Relaxed structures: AlGa2As3

In AlGa2As3, one Ga atom in 10 was replaced by Fe, Zn or Sn. All runs used one cell of 30 atoms, in which the atoms and the lattice relaxed.

Fe substituting for Ga in AlGa2As3 (Imm2), 1 in 10, spin-polarized, relaxed in PBE:
30
Lattice="-2.8646 -6.0816 -6.0816 -2.8644 6.082 -6.082 5.7285 0.0004 -8.1088" pbc="T T T"
As -1.42 0.004 -18.243
As 1.465 2.026 -16.263
As 1.428 -2.019 -16.222
Al 0.006 0.016 -16.214
As -1.424 0.004 -14.189
Ga 2.859 2.028 -14.196
Ga 0.003 -4.053 -12.163
As 1.431 -2.021 -12.162
As 1.422 2.023 -12.163
Ga -0.004 4.06 -12.153
Al -0.013 -0.001 -12.15
As -1.436 -4.065 -10.136
Ga -2.857 -2.025 -10.139
Ga 2.87 -2.037 -10.131
As -1.461 0.041 -10.137
As 4.306 -0.002 -10.137
Fe -2.864 2.025 -10.138
Ga 2.866 2.028 -10.138
As -1.467 4.01 -10.137
Ga -0.007 -4.054 -8.1
As 1.426 -2.022 -8.104
Al -0.013 0.001 -8.122
As 1.426 2.022 -8.111
Ga -0.003 4.057 -8.119
Al -2.859 -6.07 -6.083
Ga -2.859 -2.035 -6.085
As -1.425 -0.001 -6.084
As -1.436 4.061 -6.085
As -1.404 -4.057 -6.036
Al 0.003 -0.015 -4.057

Zn substituting for Ga in AlGa2As3 (Imm2), 1 in 10, relaxed in PBE:
30
Lattice="-2.8788 -6.0809 -6.0786 -2.8781 6.0803 -6.0783 5.7371 0.0001 -8.0953" pbc="T T T"
As -1.436 0.007 -18.234
As 1.41 -2.012 -16.211
Al -0.019 0.024 -16.192
As 1.429 2.022 -16.213
As -1.443 0.006 -14.161
Ga 2.842 2.028 -14.184
Ga -0.008 -4.051 -12.158
As 1.433 -2.027 -12.156
Al -0.017 -0.01 -12.127
As 1.417 2.024 -12.139
Ga -0.012 4.065 -12.124
As -1.451 -4.06 -10.132
Ga 2.866 -2.056 -10.112
Ga -2.86 -2.013 -10.136
As -1.447 0.013 -10.123
As 4.296 -0.012 -10.131
Zn -2.876 2.025 -10.135
Ga 2.869 2.028 -10.121
As -1.46 4.043 -10.121
Ga -0.024 -4.053 -8.089
As 1.425 -2.027 -8.08
Al -0.02 -0.01 -8.117
As 1.415 2.024 -8.1
Ga -0.014 4.067 -8.119
Al -2.874 -6.064 -6.1
As -1.437 -4.061 -6.059
Ga -2.865 -2.049 -6.1
As -1.441 -0.001 -6.078
As -1.448 4.058 -6.076
Al 0.007 -0.015 -4.057

Sn substituting for Ga in AlGa2As3 (Imm2), 1 in 10, relaxed in PBE:
30
Lattice="-2.8877 -6.1367 -6.1501 -2.8897 6.1373 -6.1497 5.7908 -0.0012 -8.2062" pbc="T T T"
As 1.443 -2.032 -16.416
Al -0.027 -0.028 -16.401
As 1.358 2.039 -16.272
Ga 2.872 -2.019 -14.372
As -1.419 0 -14.338
Ga 2.907 2.045 -14.301
As 1.478 -6.119 -12.319
Ga -0.002 -4.094 -12.321
As 1.455 -2.057 -12.316
Al 0.045 -0.011 -12.325
As 1.456 2.037 -12.271
Ga 0.048 4.102 -12.331
As -1.436 -4.109 -10.273
Ga -2.899 -2.091 -10.25
As -1.336 -0.135 -10.252
As 4.347 -0.005 -10.264
As -1.347 4.236 -10.251
Ga 2.859 -2.015 -10.25
Sn -2.885 2.049 -10.249
Ga 2.904 2.048 -10.24
Ga 0.026 -4.092 -8.25
As 1.446 -2.035 -8.188
Al 0.022 -0.003 -8.166
Al 5.766 -0.027 -8.224
As 1.447 2.038 -8.209
Ga 0.028 4.096 -8.162
As -1.529 -4.097 -6.293
As -1.436 0.003 -6.149
As -1.451 4.095 -6.148
Al -0.018 0.031 -4.1
